Relaxed structures: Ge5Si

Biaxial strain was applied to Ge5Si in the (001) plane. Positive strain is tensile. The atoms and the rest of the lattice relaxed, so that the only stress is the imposed one.

Ge5Si (Imm2), relaxed in optB86b-vdW (VASP):
{"group": "Imm2", "cell": {"a": 4.037, "b": 12.102, "c": 5.7}, "sites": [["Ge", "2b", 0, 0.5, 0.7412], ["Ge", "4d", 0, 0.1636, 0.7542], ["Ge", "4d", 0, 0.3339, 0], ["Si", "2a", 0, 0, 0.0003]]}

Ge5Si (Imm2), relaxed in LDA (CP2K):
{"group": "Imm2", "cell": {"a": 3.93, "b": 11.78, "c": 5.549}, "sites": [["Ge", "2b", 0, 0.5, 0.7435], ["Ge", "4d", 0, 0.1644, 0.7531], ["Ge", "4d", 0, 0.3337, 0.0001], ["Si", "2a", 0, 0, 0.0002]]}

Ge5Si (Imm2), -0.75% biaxial strain in the (001) plane, relaxed in r2SCAN (our DFT code):
{"group": "Imm2", "cell": {"a": 3.953, "b": 11.853, "c": 5.656}, "sites": [["Ge", "2b", 0, 0.5, 0.7427], ["Ge", "4d", 0, 0.1641, 0.7535], ["Ge", "4d", 0, 0.3338, 0], ["Si", "2a", 0, 0, 0.0002]]}

Ge5Si (Imm2), -0.75% biaxial strain in the (001) plane, relaxed in PBEsol (our DFT code):
{"group": "Imm2", "cell": {"a": 3.953, "b": 11.848, "c": 5.655}, "sites": [["Ge", "2b", 0, 0.5, 0.7424], ["Ge", "4d", 0, 0.164, 0.7536], ["Ge", "4d", 0, 0.3338, 0], ["Si", "2a", 0, 0, 0.0004]]}

Ge5Si (Imm2), -0.75% biaxial strain in the (001) plane, relaxed in optB86b-vdW (VASP):
{"group": "Imm2", "cell": {"a": 4.007, "b": 12.011, "c": 5.733}, "sites": [["Ge", "2b", 0, 0.5, 0.7412], ["Ge", "4d", 0, 0.1636, 0.7542], ["Ge", "4d", 0, 0.3339, 0], ["Si", "2a", 0, 0, 0.0004]]}

Ge5Si (Imm2), -0.75% biaxial strain in the (001) plane, relaxed in LDA (CP2K):
{"group": "Imm2", "cell": {"a": 3.9, "b": 11.691, "c": 5.579}, "sites": [["Ge", "2b", 0, 0.5, 0.7436], ["Ge", "4d", 0, 0.1644, 0.753], ["Ge", "4d", 0, 0.3337, 0], ["Si", "2a", 0, 0, 0.0002]]}

Ge5Si (Imm2), +0.75% biaxial strain in the (001) plane, relaxed in r2SCAN (our DFT code):
{"group": "Imm2", "cell": {"a": 4.013, "b": 12.032, "c": 5.597}, "sites": [["Ge", "2b", 0, 0.5, 0.7425], ["Ge", "4d", 0, 0.1641, 0.7536], ["Ge", "4d", 0, 0.3338, 0.0001], ["Si", "2a", 0, 0, 0.0001]]}

Ge5Si (Imm2), +0.75% biaxial strain in the (001) plane, relaxed in PBEsol (our DFT code):
{"group": "Imm2", "cell": {"a": 4.013, "b": 12.027, "c": 5.591}, "sites": [["Ge", "2b", 0, 0.5, 0.2578], ["Ge", "4d", 0, 0.164, 0.2463], ["Ge", "4d", 0, 0.3338, 0.9999], ["Si", "2a", 0, 0, 0.9998]]}

Ge5Si (Imm2), +0.75% biaxial strain in the (001) plane, relaxed in optB86b-vdW (VASP):
{"group": "Imm2", "cell": {"a": 4.067, "b": 12.192, "c": 5.669}, "sites": [["Ge", "2b", 0, 0.5, 0.7411], ["Ge", "4d", 0, 0.1636, 0.7543], ["Ge", "4d", 0, 0.3338, 0.0001], ["Si", "2a", 0, 0, 0.0002]]}

Ge5Si (Imm2), +0.75% biaxial strain in the (001) plane, relaxed in LDA (CP2K):
{"group": "Imm2", "cell": {"a": 3.959, "b": 11.867, "c": 5.52}, "sites": [["Ge", "2b", 0, 0.5, 0.2566], ["Ge", "4d", 0, 0.1644, 0.2469], ["Ge", "4d", 0, 0.3337, 0.9999], ["Si", "2a", 0, 0, 0.9999]]}

Ge5Si (Imm2), +1.5% biaxial strain in the (001) plane, relaxed in r2SCAN (our DFT code):
{"group": "Imm2", "cell": {"a": 4.043, "b": 12.122, "c": 5.568}, "sites": [["Ge", "2b", 0, 0.5, 0.7424], ["Ge", "4d", 0, 0.1641, 0.7537], ["Ge", "4d", 0, 0.3337, 0.0001], ["Si", "2a", 0, 0, 0]]}

Ge5Si (Imm2), +1.5% biaxial strain in the (001) plane, relaxed in PBEsol (our DFT code):
{"group": "Imm2", "cell": {"a": 4.043, "b": 12.117, "c": 5.558}, "sites": [["Ge", "2b", 0, 0.5, 0.7421], ["Ge", "4d", 0, 0.1641, 0.7537], ["Ge", "4d", 0, 0.3338, 0.0001], ["Si", "2a", 0, 0, 0.0001]]}

Ge5Si (Imm2), +1.5% biaxial strain in the (001) plane, relaxed in optB86b-vdW (VASP):
{"group": "Imm2", "cell": {"a": 4.098, "b": 12.283, "c": 5.636}, "sites": [["Ge", "2b", 0, 0.5, 0.7411], ["Ge", "4d", 0, 0.1636, 0.7543], ["Ge", "4d", 0, 0.3338, 0.0001], ["Si", "2a", 0, 0, 0.0002]]}

Ge5Si (Imm2), +1.5% biaxial strain in the (001) plane, relaxed in LDA (CP2K):
{"group": "Imm2", "cell": {"a": 3.988, "b": 11.956, "c": 5.489}, "sites": [["Ge", "2b", 0, 0.5, 0.7433], ["Ge", "4d", 0, 0.1644, 0.7532], ["Ge", "4d", 0, 0.3337, 0.0002], ["Si", "2a", 0, 0, 0.0001]]}

Ge5Si (Imm2), +1.5% biaxial strain in the (001) plane, other dimensions held, relaxed in r2SCAN (our DFT code):
{"group": "Imm2", "cell": {"a": 4.043, "b": 12.122, "c": 5.627}, "sites": [["Ge", "2b", 0, 0.5, 0.7425], ["Ge", "4d", 0, 0.1641, 0.7536], ["Ge", "4d", 0, 0.3338, 0.0001], ["Si", "2a", 0, 0, 0]]}

Ge5Si (Imm2), +1.5% biaxial strain in the (001) plane, other dimensions held, relaxed in PBEsol (our DFT code):
{"group": "Imm2", "cell": {"a": 4.043, "b": 12.117, "c": 5.623}, "sites": [["Ge", "2b", 0, 0.5, 0.7422], ["Ge", "4d", 0, 0.164, 0.7537], ["Ge", "4d", 0, 0.3338, 0.0001], ["Si", "2a", 0, 0, 0.0001]]}

Ge5Si (Imm2), +1.5% biaxial strain in the (001) plane, other dimensions held, relaxed in optB86b-vdW (VASP):
{"group": "Imm2", "cell": {"a": 4.098, "b": 12.283, "c": 5.7}, "sites": [["Ge", "2b", 0, 0.5, 0.7411], ["Ge", "4d", 0, 0.1636, 0.7543], ["Ge", "4d", 0, 0.3338, 0.0001], ["Si", "2a", 0, 0, 0.0001]]}

Ge5Si (Imm2), +1.5% biaxial strain in the (001) plane, other dimensions held, relaxed in LDA (CP2K):
{"group": "Imm2", "cell": {"a": 3.988, "b": 11.956, "c": 5.549}, "sites": [["Ge", "2b", 0, 0.5, 0.2567], ["Ge", "4d", 0, 0.1644, 0.2468], ["Ge", "4d", 0, 0.3337, 0.9998], ["Si", "2a", 0, 0, 0]]}
